Relaxed structures: WS2

The crystal structure of WS2 was changed from R3m to trigonal prismatic (2H), pyrite or octahedral (1T). The composition was held, and the atoms and the lattice relaxed within each structure's symmetry.

WS2 (Pa-3), unstable to distortion according to a learned potential, relaxed in rev-vdW-DF2 (VASP):
{"group": "Pa-3", "cell": {"a": 5.897}, "sites": [["S", "8c", 0.1418, 0.6418, 0.8582], ["W", "4a", 0, 0, 0]]}
